Relaxed structures: CsCuO

In CsCuO, every Cu atom was replaced by Li, Ag or Au. Each began in the structure of CsCuO, and the atoms and the lattice relaxed within its symmetry.

CsCuO (Cmcm), relaxed in PBEsol (VASP):
{"group": "Cmcm", "cell": {"a": 5.91, "b": 10.403, "c": 4.967}, "sites": [["Cs", "4c", 0, 0.1882, 0.25], ["Cu", "4b", 0, 0.5, 0], ["O", "4c", 0, 0.3723, 0.75]]}
